Relaxed structures: LiAgIn2Te4

In LiAgIn2Te4, one Li atom in 4 was replaced by Na or Cd. All runs used one cell of 32 atoms, in which the atoms and the lattice relaxed.

Na substituting for Li in LiAgIn2Te4 (I-4), 1 in 4, relaxed in PBEsol (Quantum ESPRESSO):
{"group": "I-4", "cell": {"a": 9.181, "c": 25.331}, "sites": [["Ag", "8g", 0.2405, 0.2481, 0.373], ["In", "4e", 0, 0, 0.2471], ["In", "4f", 0, 0.5, 0.5012], ["In", "8g", 0.2457, 0.2461, 0.6263], ["Li", "2b", 0, 0, 0.5], ["Li", "2c", 0, 0.5, 0.25], ["Li", "2d", 0, 0.5, 0.75], ["Na", "2a", 0, 0, 0], ["Te", "8g", 0.001, 0.743, 0.1873], ["Te", "8g", 0.0016, 0.2457, 0.439], ["Te", "8g", 0.0036, 0.7491, 0.6903], ["Te", "8g", 0.005, 0.2589, 0.9318]]}

Cd substituting for Li in LiAgIn2Te4 (I-4), 1 in 4, relaxed in PBEsol (Quantum ESPRESSO):
{"group": "I-4", "cell": {"a": 9.133, "c": 25.549}, "sites": [["Ag", "8g", 0.2443, 0.2497, 0.374], ["Cd", "2a", 0, 0, 0], ["In", "4e", 0, 0, 0.25], ["In", "4f", 0, 0.5, 0.0026], ["In", "8g", 0.2461, 0.7487, 0.3729], ["Li", "2b", 0, 0, 0.5], ["Li", "2c", 0, 0.5, 0.25], ["Li", "2d", 0, 0.5, 0.75], ["Te", "8g", 0.0024, 0.2419, 0.4379], ["Te", "8g", 0.0044, 0.7443, 0.6887], ["Te", "8g", 0.0052, 0.2514, 0.9354], ["Te", "8g", 0.0058, 0.7439, 0.1888]]}
